Computed properties of NbZr2N (Immm)

This crystal was built from HfZr2N (Immm) by replacing Hf by Ti, then replacing Ti by Nb.

Structure relaxed by r2SCAN in the program VASP. Relaxed separately: PBEsol (GPAW) and the machine-learned potential MACE-MPA-0.

Computing times, on virtual CPUs of a shared Intel Xeon server
Method | k-points | One run
r2SCAN (VASP) | 11×11×11 | not given
PBEsol (GPAW) | 11×11×11 | 4.1 min on 6 CPUs
rMS-RPBEl (VASP) | 11×11×11 | not given
MACE-MPA-0 | n/a | under 1 s on 1 CPU
One run is the wall time to compute the 4-atom cell from scratch, at fixed geometry with those k-points, plus any analysis of its bands, orbitals and charges, which differs between methods.

The Fermi velocity is from interpolated bands, which at times puts it 10 to 20% too low. The density of states is a broadened average over interpolated bands, and can be 20% or more from the value at the Fermi level itself.

The crystal is orthorhombic (Immm). Its primitive cell in POSCAR format:
NbZr2N
1.0
0.0001 3.3282 0
-4.2134 0.0001 0
2.1067 -1.6642 4.9281
N Zr Nb
1 2 1
Direct
0 0.5 0
0.3438 0.3438 0.6877
0.6562 0.6562 0.3123
0 0 0

At 0 K, MACE-MPA-0 finds a vibration that is very soft or unstable.

Property | r2SCAN | PBEsol | MACE-MPA-0
Formation energy (eV/atom) | −0.903 | −0.903 | −0.817
Volume per atom (Å³) | 17.28 | 16.73 | 17.45
Bulk modulus (GPa) | n/a | n/a | 130
Density of states at E_F (states/eV per atom) | 0.65 | 0.67 | n/a
Mean Fermi velocity (10⁵ m/s) | 2.8 | 2.7 | n/a

It has no band gap in r2SCAN, and the states at the Fermi level are mainly Zr d and Nb d.